Computed properties of ZrNb2TiSi4 (Pmm2)

The starting structure is that of TiSi (Pmm2), with 1/2 of the Ti replaced by Nb and 1/4 of the Ti replaced by Zr in one ordered arrangement.

How was it computed?
PBE: plane-wave DFT (VASP), gave the structure
PET-OMat-S: machine-learned potential, relaxed for itself

Computing times, on virtual CPUs of a shared server
Method | k-points | One run
PBE (VASP) | 11×5×8 | not given
MS2 (GPAW) | 11×5×8 | 2.6 min on 8 CPUs
PET-OMat-S | n/a | under 1 s on 1 CPU
One run is the wall time to compute the 8-atom cell from scratch, at fixed geometry with those k-points, plus any analysis of its bands, orbitals and charges, which differs between methods.

A machine-learned potential finds that this structure, once disturbed, distorts and gains at least 283 meV per atom. The density of states is a broadened average over interpolated bands, and can be 20% or more from the value at the Fermi level itself. A review of the runs doubts the volume per atom from PET-OMat-S, as this method may have relaxed the cell to another structure than the given one.

What does the calculation predict?
Method | Formation energy (eV/atom) | Volume per atom (Å³) | Density of states at E_F (states/eV per atom)
PBE | −0.417 | 16.17 | 0.56
PET-OMat-S | −0.416 | 16.39 | n/a

It has no band gap in PBE, and the states at the Fermi level are mainly Nb d and Ti d.

What is known of its stability?
At 0 K, PET-OMat-S finds it unstable, with imaginary vibration at the zone centre (down to 57i cm⁻¹). MS2 in the program GPAW relaxes the crystal into a higher symmetry, or very nearly so.

Where are the atoms?
The crystal is orthorhombic (Pmm2). Its primitive cell in POSCAR format:
ZrNb2TiSi4
1.0
3.6574 0 0
0 7.6242 0
0 0 4.6402
Si Ti Zr Nb
4 1 1 2
Direct
0 0.7561 0.5668
0 0.2439 0.5668
0.5 0.2506 0.0512
0.5 0.7494 0.0512
0 0.5 0.0422
0.5 0.5 0.5415
0.5 0 0.5418
0 0 0.0444